Crystal record: Pb4S3Se (P2/c)

Pb4S3Se was built from Pb4S3Se (I4/mmm; itself made from PbS by substitution) by rearranging the S and Se atoms into a pattern of space group P2/c.

We optimised the atoms and lattice with plane-wave PBE in GPAW, keeping the symmetry. We then ran the hybrid PBEsol0 (VASP) and mBJ (VASP) on the result. For comparison we relaxed it with the machine-learned potential SevenNet-l3i5.

Computing times, on virtual CPUs of a shared server
Method | k-points | One run
PBE (GPAW) | 3×3×3 | 7.2 min on 2 CPUs
mBJ (VASP) | 3×3×3 | not given
PBEsol0 (VASP) | 2×2×2 | not given
SevenNet-l3i5 | n/a | under 1 s on 1 CPU
One run is the wall time to compute the 16-atom cell from scratch, at fixed geometry with those k-points, plus any analysis of its bands, orbitals and charges, which differs between methods.

Spin-orbit coupling is left out of the properties listed below, though the crystal holds Pb. The formation energy's elemental references include the S8 molecule.

Property | Method and value
Band gap (eV) | PBE gives 0.41, PBEsol0 gives 1.53, mBJ gives 1.16
Formation energy (eV/atom) | PBE gives −0.548, SevenNet-l3i5 gives −0.546
Volume per atom (Å³) | PBE gives 27.72, SevenNet-l3i5 gives 27.85
Bulk modulus (GPa) | SevenNet-l3i5 gives 51

In PBE the gap is direct in this ordered cell; the valence edge is mainly S p and Pb s; the conduction edge is mainly Pb p and S s.

At 0 K, SevenNet-l3i5 finds no imaginary vibration at the zone centre.

The crystal is monoclinic, P2/c (No. 13), with a = 7.412 Å, b = 8.562 Å, c = 7.413 Å, β = 109.5°. Its sites are S 2e (0, 0.124, 1/4), 2f (1/2, 0.374, 1/4), 2f (1/2, 0.124, 3/4); Se 2e (0, 0.625, 1/4); Pb 4g (0.251, 0.121, 0.005), 4g (0.742, 0.371, 0.001).